Relaxed structures: Mo

In pure Mo, every Mo atom was replaced by In or Bi. Each began in the structure of Mo, and the atoms and the lattice relaxed within its symmetry.

In (Im-3m), relaxed in LDA (CP2K):
{"group": "Im-3m", "cell": {"a": 3.688}, "sites": [["In", "2a", 0, 0, 0]]}

Bi (Im-3m), unstable to distortion according to a learned potential, relaxed in LDA (GPAW):
{"group": "Im-3m", "cell": {"a": 3.882}, "sites": [["Bi", "2a", 0, 0, 0]]}
